Computed properties of Pt4S4Se3Te (P3m1)

This crystal was derived from Mo4S4Se3Te (P3m1; itself made from MoSe2 by substitution) by replacing Mo by Pt.

PBE+D3(BJ): plane-wave DFT (VASP), gave the structure
SCAN: meta-GGA DFT (GPAW), at the PBE+D3(BJ) geometry

Computing times, on virtual CPUs of a shared server
Method | k-points | One run
PBE+D3(BJ) (VASP) | 11×11×1 | not given
SCAN (GPAW) | 11×11×1 | 3.8 min on 4 CPUs
One run is the wall time to compute the 12-atom cell from scratch, at fixed geometry with those k-points, plus any analysis of its bands, orbitals and charges, which differs between methods.

The cell's proportions changed by 27% as it relaxed. A machine-learned potential finds that this structure, once disturbed, distorts and gains at least 191 meV per atom. The density of states is a broadened average over interpolated bands, and can be 20% or more from the value at the Fermi level itself. The formation energy's elemental references include the S8 molecule.

Formation energy (eV/atom): PBE+D3(BJ) gives 0.044
Volume per atom (Å³): PBE+D3(BJ) gives 19.43
Density of states within 0.4 eV of E_F (states/eV per atom): PBE+D3(BJ) gives 0.54, SCAN gives 0.48

It has no band gap in PBE+D3(BJ), and the states at the Fermi level are mainly Pt d and S p. The tight-binding model GFN1-xTB has no result, as its cell changes shape by over a third as it relaxes.

In PBE+D3(BJ) it is unstable against its elements.

data_Pt4S4Se3Te
_symmetry_space_group_name_H-M 'P3m1'
_symmetry_Int_Tables_number 156
_cell_length_a 3.531
_cell_length_b 3.531
_cell_length_c 21.59
_cell_angle_alpha 90
_cell_angle_beta 90
_cell_angle_gamma 120
loop_
_atom_site_label
_atom_site_fract_x
_atom_site_fract_y
_atom_site_fract_z
S1 0 0 0.9339
S2 0.3333 0.6667 0.6907
S3 0 0 0.8061
S4 0.3333 0.6667 0.5644
Se1 0 0 0.4518
Se2 0.3333 0.6667 0.1977
Se3 0 0 0.3095
Pt1 0.3333 0.6667 0.381
Pt2 0 0 0.1257
Pt3 0.3333 0.6667 0.8667
Pt4 0 0 0.6285
Te1 0.3333 0.6667 0.044